Relaxed structures: MgSiP2

In MgSiP2, one Si atom in 10 was replaced by Ru or W. All runs used one cell of 40 atoms, in which the atoms and the lattice relaxed.

MgSiP2 (I-42d), relaxed in HSE06 (VASP):
{"group": "I-42d", "cell": {"a": 5.711, "c": 10.165}, "sites": [["Mg", "4a", 0, 0, 0], ["P", "8d", 0.2068, 0.75, 0.625], ["Si", "4b", 0, 0, 0.5]]}

Ru substituting for Si in MgSiP2 (I-42d), 1 in 10, relaxed in HSE06 (VASP):
{"group": "I-4", "cell": {"a": 12.742, "c": 10.242}, "sites": [["Mg", "2a", 0, 0, 0], ["Mg", "2c", 0, 0.5, 0.25], ["Mg", "8g", 0.0991, 0.2002, 0.7472], ["Mg", "8g", 0.1, 0.698, 0.4999], ["P", "8g", 0.0321, 0.858, 0.3762], ["P", "8g", 0.0412, 0.3318, 0.1271], ["P", "8g", 0.0608, 0.3695, 0.6228], ["P", "8g", 0.0665, 0.8414, 0.8749], ["P", "8g", 0.2348, 0.2572, 0.3736], ["Ru", "2d", 0, 0.5, 0.75], ["Si", "2b", 0, 0, 0.5], ["Si", "8g", 0.1003, 0.7021, 0.0035], ["Si", "8g", 0.1008, 0.1992, 0.2506]]}

Ru substituting for Si in MgSiP2 (I-42d), 1 in 10, relaxed in PBEsol (VASP):
{"group": "I-4", "cell": {"a": 12.781, "c": 10.167}, "sites": [["Mg", "2b", 0, 0, 0.5], ["Mg", "2c", 0, 0.5, 0.25], ["Mg", "8g", 0.0991, 0.7, 0.9951], ["Mg", "8g", 0.0994, 0.197, 0.7506], ["P", "8g", 0.0318, 0.3573, 0.6271], ["P", "8g", 0.0413, 0.8318, 0.3776], ["P", "8g", 0.0612, 0.8707, 0.8732], ["P", "8g", 0.0657, 0.3414, 0.1243], ["P", "8g", 0.2359, 0.7568, 0.6236], ["Ru", "2a", 0, 0, 0], ["Si", "2d", 0, 0.5, 0.75], ["Si", "8g", 0.1002, 0.2027, 0.2541], ["Si", "8g", 0.1014, 0.6992, 0.5009]]}

Ru substituting for Si in MgSiP2 (I-42d), 1 in 10, relaxed in r2SCAN (VASP):
{"group": "I-4", "cell": {"a": 12.745, "c": 10.266}, "sites": [["Mg", "2b", 0, 0, 0.5], ["Mg", "2c", 0, 0.5, 0.25], ["Mg", "8g", 0.099, 0.7003, 0.9971], ["Mg", "8g", 0.0999, 0.1979, 0.7496], ["P", "8g", 0.0323, 0.358, 0.6261], ["P", "8g", 0.0412, 0.8319, 0.3772], ["P", "8g", 0.0606, 0.8694, 0.8725], ["P", "8g", 0.0663, 0.3414, 0.125], ["P", "8g", 0.2351, 0.7569, 0.6235], ["Ru", "2a", 0, 0, 0], ["Si", "2d", 0, 0.5, 0.75], ["Si", "8g", 0.1005, 0.2021, 0.2537], ["Si", "8g", 0.1009, 0.6992, 0.5005]]}

W substituting for Si in MgSiP2 (I-42d), 1 in 10, relaxed in HSE06 (VASP):
{"group": "I-4", "cell": {"a": 12.741, "c": 10.325}, "sites": [["Mg", "2b", 0, 0, 0.5], ["Mg", "2c", 0, 0.5, 0.25], ["Mg", "8g", 0.0953, 0.699, 0.9952], ["Mg", "8g", 0.0999, 0.1985, 0.7505], ["P", "8g", 0.0313, 0.3579, 0.6261], ["P", "8g", 0.0404, 0.8319, 0.3767], ["P", "8g", 0.0645, 0.8686, 0.8684], ["P", "8g", 0.0674, 0.3427, 0.1261], ["P", "8g", 0.2383, 0.7563, 0.6182], ["Si", "2d", 0, 0.5, 0.75], ["Si", "8g", 0.1011, 0.7, 0.4996], ["Si", "8g", 0.1026, 0.2059, 0.2575], ["W", "2a", 0, 0, 0]]}

W substituting for Si in MgSiP2 (I-42d), 1 in 10, relaxed in PBEsol (VASP):
{"group": "I-4", "cell": {"a": 12.78, "c": 10.247}, "sites": [["Mg", "2b", 0, 0, 0.5], ["Mg", "2c", 0, 0.5, 0.25], ["Mg", "8g", 0.0951, 0.6974, 0.9929], ["Mg", "8g", 0.0995, 0.1973, 0.7531], ["P", "8g", 0.0304, 0.3565, 0.6278], ["P", "8g", 0.0406, 0.8324, 0.3763], ["P", "8g", 0.0658, 0.8689, 0.8702], ["P", "8g", 0.067, 0.3431, 0.1254], ["P", "8g", 0.2396, 0.7564, 0.6171], ["Si", "2d", 0, 0.5, 0.75], ["Si", "8g", 0.1016, 0.7006, 0.4996], ["Si", "8g", 0.1026, 0.2069, 0.2579], ["W", "2a", 0, 0, 0]]}

W substituting for Si in MgSiP2 (I-42d), 1 in 10, relaxed in r2SCAN (VASP):
{"group": "I-4", "cell": {"a": 12.745, "c": 10.346}, "sites": [["Mg", "2b", 0, 0, 0.5], ["Mg", "2c", 0, 0.5, 0.25], ["Mg", "8g", 0.0954, 0.6991, 0.9952], ["Mg", "8g", 0.1, 0.1985, 0.7502], ["P", "8g", 0.0315, 0.3579, 0.626], ["P", "8g", 0.0404, 0.832, 0.3767], ["P", "8g", 0.064, 0.8683, 0.8683], ["P", "8g", 0.0672, 0.3427, 0.126], ["P", "8g", 0.2384, 0.756, 0.6183], ["Si", "2d", 0, 0.5, 0.75], ["Si", "8g", 0.1011, 0.6999, 0.4996], ["Si", "8g", 0.1027, 0.206, 0.2575], ["W", "2a", 0, 0, 0]]}
